Relaxed structures: MgZn3O4

In MgZn3O4, one Zn atom in 12 (site 3 of 3) was replaced by Al or Mn. All runs used one cell of 32 atoms, in which the atoms and the lattice relaxed.

Al substituting for Zn (site 3 of 3) in MgZn3O4 (P3m1), 1 in 12, relaxed in r2SCAN (VASP):
{"group": "P3m1", "cell": {"a": 6.499, "c": 10.367}, "sites": [["Al", "1a", 0, 0, 0.7488], ["Mg", "1b", "1/3", "2/3", 0.4943], ["Mg", "3d", 0.3313, 0.1657, 0.4967], ["O", "1a", 0, 0, 0.4429], ["O", "1a", 0, 0, 0.9213], ["O", "1b", "1/3", "2/3", 0.1966], ["O", "1b", "1/3", "2/3", 0.6846], ["O", "3d", 0.0008, 0.5004, 0.9392], ["O", "3d", 0.3036, 0.1518, 0.6915], ["O", "3d", 0.3324, 0.1662, 0.1908], ["O", "3d", 0.5013, 0.0027, 0.446], ["Zn", "1a", 0, 0, 0.2506], ["Zn", "1b", "1/3", "2/3", 0.0045], ["Zn", "3d", 0.0042, 0.5021, 0.7502], ["Zn", "3d", 0.3341, 0.167, 0], ["Zn", "3d", 0.501, 0.002, 0.2518]]}

Al substituting for Zn (site 3 of 3) in MgZn3O4 (P3m1), 1 in 12, relaxed in PBEsol (VASP):
{"group": "P3m1", "cell": {"a": 6.5, "c": 10.366}, "sites": [["Al", "1a", 0, 0, 0.7495], ["Mg", "1b", "1/3", "2/3", 0.4937], ["Mg", "3d", 0.3319, 0.166, 0.4964], ["O", "1a", 0, 0, 0.443], ["O", "1a", 0, 0, 0.923], ["O", "1b", "1/3", "2/3", 0.1956], ["O", "1b", "1/3", "2/3", 0.6849], ["O", "3d", 0.0006, 0.5003, 0.9398], ["O", "3d", 0.3054, 0.1527, 0.692], ["O", "3d", 0.3321, 0.166, 0.1908], ["O", "3d", 0.5013, 0.0025, 0.4446], ["Zn", "1a", 0, 0, 0.2513], ["Zn", "1b", "1/3", "2/3", 0.0038], ["Zn", "3d", 0.0045, 0.5023, 0.7508], ["Zn", "3d", 0.3342, 0.1671, 0.0003], ["Zn", "3d", 0.5008, 0.0016, 0.2512]]}

Mn substituting for Zn (site 3 of 3) in MgZn3O4 (P3m1), 1 in 12, spin-polarized, relaxed in r2SCAN (VASP):
{"group": "P3m1", "cell": {"a": 6.517, "c": 10.39}, "sites": [["Mg", "1b", "1/3", "2/3", 0.4977], ["Mg", "3d", 0.3346, 0.1673, 0.4958], ["Mn", "1a", 0, 0, 0.7508], ["O", "1a", 0, 0, 0.4426], ["O", "1a", 0, 0, 0.9479], ["O", "1b", "1/3", "2/3", 0.1904], ["O", "1b", "1/3", "2/3", 0.6887], ["O", "3d", 0.0011, 0.5006, 0.4416], ["O", "3d", 0.334, 0.167, 0.1928], ["O", "3d", 0.3403, 0.1701, 0.6858], ["O", "3d", 0.5002, 0.0004, 0.9406], ["Zn", "1a", 0, 0, 0.2507], ["Zn", "1b", "1/3", "2/3", 0.9992], ["Zn", "3d", 0.0011, 0.5005, 0.2509], ["Zn", "3d", 0.3353, 0.1677, 0.0016], ["Zn", "3d", 0.5003, 0.0006, 0.749]]}

Mn substituting for Zn (site 3 of 3) in MgZn3O4 (P3m1), 1 in 12, spin-polarized, relaxed in PBEsol (VASP):
{"group": "P3m1", "cell": {"a": 6.512, "c": 10.39}, "sites": [["Mg", "1b", "1/3", "2/3", 0.4974], ["Mg", "3d", 0.3343, 0.1672, 0.4957], ["Mn", "1a", 0, 0, 0.75], ["O", "1a", 0, 0, 0.4421], ["O", "1a", 0, 0, 0.9449], ["O", "1b", "1/3", "2/3", 0.1906], ["O", "1b", "1/3", "2/3", 0.6888], ["O", "3d", 0.0008, 0.5004, 0.4415], ["O", "3d", 0.3338, 0.1669, 0.1925], ["O", "3d", 0.3375, 0.1688, 0.6869], ["O", "3d", 0.5002, 0.0005, 0.9406], ["Zn", "1a", 0, 0, 0.251], ["Zn", "1b", "1/3", "2/3", 0.9994], ["Zn", "3d", 0.0009, 0.5005, 0.2511], ["Zn", "3d", 0.3347, 0.1673, 0.0015], ["Zn", "3d", 0.5001, 0.0001, 0.7495]]}
